Crystal record: Mg2Pb3GeSn2Te8 (C2/m)

This crystal was derived from MgPb2SnSe4 (Cmmm; itself made from PbSe by substitution) by replacing 25% of the Pb by Ge in an ordered pattern, then replacing Se by Te.

Method
Structure relaxed by HSE06 in the program VASP. Relaxed separately: r2SCAN (VASP) and the machine-learned potential PET-MAD-S 1.6.

Computing times, on virtual CPUs of a shared Intel Xeon server
Method | k-points | One run
HSE06 (VASP) | 2×2×2 | 10 min on 16 CPUs
r2SCAN (VASP) | 5×5×5 | 4.3 min on 16 CPUs
PET-MAD-S 1.6 | n/a | under 1 s on 1 CPU
One run is the wall time to compute the 16-atom cell from scratch, at fixed geometry with those k-points, plus any analysis of its bands, orbitals and charges, which differs between methods. Semilocal runs correct the energies, forces and stresses of HSE06 (VASP) for a coarse k-mesh, and a single run's time leaves them out.

Spin-orbit coupling is left out of the properties listed below, though the crystal holds Pb and Te. The HSE06 k-mesh is coarse, which can put its gap about 0.05 eV off.

Properties
Property | Method and value
Band gap (eV) | HSE06 gives 0.60, r2SCAN gives 0.48
Formation energy (eV/atom) | HSE06 gives −0.452, r2SCAN gives −0.464, PET-MAD-S 1.6 gives −0.482
Volume per atom (Å³) | HSE06 gives 30.92, r2SCAN gives 31.25, PET-MAD-S 1.6 gives 31.42
Bulk modulus (GPa) | PET-MAD-S 1.6 gives 42

In HSE06 the gap is nearly direct; the conduction edge is mainly Sn p and Mg s. PBEsol in the program GPAW disagrees on the band gap, giving 0.17 eV.

Stability
At 0 K, PET-MAD-S 1.6 finds it unstable, with imaginary vibration at the zone centre (down to 50i cm⁻¹).

Structure
The crystal is monoclinic (C2/m). Its primitive cell in POSCAR format:
Mg2Pb3GeSn2Te8
1.0
4.4196 -6.261 4.4433
4.4547 6.286 4.4433
-4.4547 -6.286 4.4433
Mg Te Sn Ge Pb
2 8 2 1 3
Direct
0 0 0
0 0.5 0.5
0.2509 0.2491 0.4822
0.2509 0.7669 0
0.765 0.25 0.485
0.755 0.7586 0.9864
0.245 0.2414 0.0136
0.235 0.75 0.515
0.7491 0.7509 0.5178
0.7491 0.2331 0
0.5 0 0.5
0.5 0.5 0
0.5 0 0
0.5 0.5 0.5
0 0.5 0
0 0 0.5

Mg has 6 Te at 3.04 to 3.06 Å; Sn has 6 Te at 3.23 to 3.24 Å; Ge has 6 Te at 3.03 Å.